Relaxed structures: Sc3InN4

One point defect at a time was put into Sc3InN4: N vacancy (next to 2 In and 4 Sc); In vacancy; Sc-on-In antisite. The perfect cell has 32 atoms. Its lattice was held, and the atoms relaxed.

A neutral N vacancy (next to 2 In and 4 Sc) in Sc3InN4 (I4/mmm), 32-atom cell, relaxed in r2SCAN (VASP):
{"group": "Fmmm", "cell": {"a": 9.094, "b": 9.094, "c": 18.247}, "sites": [["In", "8c", 0, 0.25, 0.25], ["In", "8g", 0.2287, 0, 0], ["N", "4b", 0, 0, 0.5], ["N", "8e", 0.25, 0.25, 0], ["N", "8f", 0.25, 0.25, 0.25], ["N", "8i", 0, 0, 0.2498], ["N", "16m", 0, 0.2482, 0.1199], ["N", "16n", 0.2489, 0, 0.3693], ["Sc", "8d", 0.25, 0, 0.25], ["Sc", "8h", 0, 0.2348, 0.5], ["Sc", "8i", 0, 0, 0.1309], ["Sc", "8i", 0, 0, 0.3741], ["Sc", "16j", 0.25, 0.25, 0.1246]]}

A neutral In vacancy in Sc3InN4 (I4/mmm), 32-atom cell, spin-polarized, relaxed in r2SCAN (VASP):
{"group": "I4/mmm", "cell": {"a": 6.431, "c": 18.247}, "sites": [["In", "2b", 0, 0, 0.5], ["In", "4d", 0, 0.5, 0.25], ["N", "4e", 0, 0, 0.1328], ["N", "4e", 0, 0, 0.3695], ["N", "8f", 0.25, 0.25, 0.25], ["N", "8g", 0, 0.5, 0.1203], ["N", "8h", 0.2408, 0.2408, 0.5], ["Sc", "4c", 0, 0.5, 0], ["Sc", "4e", 0, 0, 0.2518], ["Sc", "16m", 0.2458, 0.2458, 0.1229]]}

A neutral In vacancy in Sc3InN4 (I4/mmm), 32-atom cell, spin-polarized, relaxed in PBEsol (VASP):
{"group": "I4/mmm", "cell": {"a": 6.387, "c": 18.137}, "sites": [["In", "2b", 0, 0, 0.5], ["In", "4d", 0, 0.5, 0.25], ["N", "4e", 0, 0, 0.1327], ["N", "4e", 0, 0, 0.3691], ["N", "8f", 0.25, 0.25, 0.25], ["N", "8g", 0, 0.5, 0.1198], ["N", "8h", 0.2422, 0.2422, 0.5], ["Sc", "4c", 0, 0.5, 0], ["Sc", "4e", 0, 0, 0.2517], ["Sc", "16m", 0.2459, 0.2459, 0.1228]]}

A neutral Sc-on-In antisite in Sc3InN4 (I4/mmm), 32-atom cell, relaxed in r2SCAN (VASP):
{"group": "I4/mmm", "cell": {"a": 6.431, "c": 18.247}, "sites": [["In", "2b", 0, 0, 0.5], ["In", "4d", 0, 0.5, 0.25], ["N", "4e", 0, 0, 0.1263], ["N", "4e", 0, 0, 0.3711], ["N", "8f", 0.25, 0.25, 0.25], ["N", "8g", 0, 0.5, 0.1209], ["N", "8h", 0.2445, 0.2445, 0], ["Sc", "2a", 0, 0, 0], ["Sc", "4c", 0, 0.5, 0], ["Sc", "4e", 0, 0, 0.25], ["Sc", "16m", 0.2496, 0.2496, 0.1247]]}
